Mg4GeS2O3 (Cm)

Mg4GeS2O3 was modelled from Ca4GeS5 (I4) by replacing Ca by Mg, then replacing 60% of the S by Se in an ordered pattern, then replacing Se by O.

The geometry is from r2SCAN (our DFT code, 500 eV cutoff) under symmetry constraints. Single-point runs followed with the hybrid HSE06 (our DFT code). Values from PBEsol (our DFT code) follow a separate relaxation.

Computing times, on virtual CPUs of a shared AMD EPYC server
Method | k-points | One run
r2SCAN (our DFT code) | 6×6×6 | 86 s on 1 CPU
PBEsol (our DFT code) | 6×6×6 | 64 s on 1 CPU
LAK (VASP) | 6×6×6 | not given
HSE06 (our DFT code) | 3×3×3 | 37 s on 1 CPU
HSE12s (VASP) | 3×3×3 | not given
One run is the wall time to compute the 10-atom cell from scratch, at fixed geometry with those k-points, plus any analysis of its bands, orbitals and charges, which differs between methods.

The cell's proportions changed by 35% as it relaxed. A machine-learned potential finds that this structure, once disturbed, distorts and gains at least 80 meV per atom. The formation energy's elemental references include the S8 molecule.

Monoclinic, Cm (No. 8), with a = 11.521 Å, b = 4.805 Å, c = 6.699 Å, β = 125.0°
O 2a (0.0617, 0, 0.037), 2a (0.1143, 0, 0.523), 2a (0.6810, 0, 0.880)
S 2a (0.3857, 0, 0.204), 2a (0.7779, 0, 0.422)
Mg 2a (0.6223, 0, 0.548), 2a (0.9278, 0, 0.166), 2a (0.2306, 0, 0.386), 2a (0.1444, 0, 0.841)
Ge 2a (0.5637, 0, 0.993)

Property | r2SCAN | HSE06 | PBEsol
Band gap (eV) | 2.47 | 2.98 | 1.96
Formation energy (eV/atom) | −1.858 | n/a | −1.725
Volume per atom (Å³) | 15.19 | n/a | 14.81
Harmonic-mean electron mass (m_e) | 0.468 | n/a | 0.468

In r2SCAN the gap is nearly direct; the valence edge is mainly O p and Ge s; the conduction edge is mainly Ge p. The machine-learned potential MACE-MPA-0 has no result, as it relaxes the crystal to another structure.

At 0 K, r2SCAN finds it unstable, with imaginary vibration at the zone centre (down to 298i cm⁻¹).